Hexagonal La6InGa2 from first principles

La6InGa2 was built from La6InSn2 (P-62m) by replacing Sn by Ga.

Method
We optimised the atoms and lattice with plane-wave r2SCAN in our DFT code, keeping the symmetry. For comparison we relaxed it with the hybrid HSE06 (our DFT code), PBEsol (our DFT code) and the machine-learned potential PET-OMat-S.

Computing times, on virtual CPUs of a shared AMD EPYC server
Method | k-points | One run
r2SCAN (our DFT code) | 4×4×7 | 56 s on 1 CPU
r2SCAN (VASP) | 4×4×7 | not given
PBEsol (our DFT code) | 4×4×7 | 46 s on 1 CPU
r2SCAN+SOC (our DFT code) | 4×4×7 | 90 s on 2 CPUs
HSE06 (our DFT code) | 4×4×7 | 56 s on 6 CPUs
PET-OMat-S | n/a | under 1 s on 1 CPU
One run is the wall time to compute the 9-atom cell from scratch, at fixed geometry with those k-points, plus any analysis of its bands, orbitals and charges, which differs between methods.

HSE06 tends to make a metal's bands too wide and its moments too large, so a GGA is often nearer to measurement. The density of states is a broadened average over interpolated bands, and can be 20% or more from the value at the Fermi level itself.

Properties
Formation energy (eV/atom): r2SCAN gives −0.489, HSE06 gives −0.478, PBEsol gives −0.398, PET-OMat-S gives −0.392
Volume per atom (Å³): r2SCAN gives 31.52, HSE06 gives 31.79, PBEsol gives 29.76, PET-OMat-S gives 31.53
Bulk modulus (GPa): PBEsol gives 47, PET-OMat-S gives 39
Density of states at E_F (states/eV per atom): r2SCAN gives 0.80, HSE06 gives 0.64, PBEsol gives 0.86
Shear modulus (GPa): PBEsol gives 16, PET-OMat-S gives 16
Debye temperature from elasticity (K): PBEsol gives 168, PET-OMat-S gives 166

It has no band gap in r2SCAN, and the states at the Fermi level are mainly La d. It has none in HSE06 either.

Stability
At 0 K, PET-OMat-S finds no imaginary vibration in a supercell of 72 atoms.

Structure
The crystal is hexagonal, P-62m (No. 189), with a = 8.368 Å, c = 4.678 Å. Its sites are In 1a (0, 0, 0); Ga 2d (1/3, 2/3, 1/2); La 3f (0, 0.4207, 0), 3g (0, 0.7189, 1/2).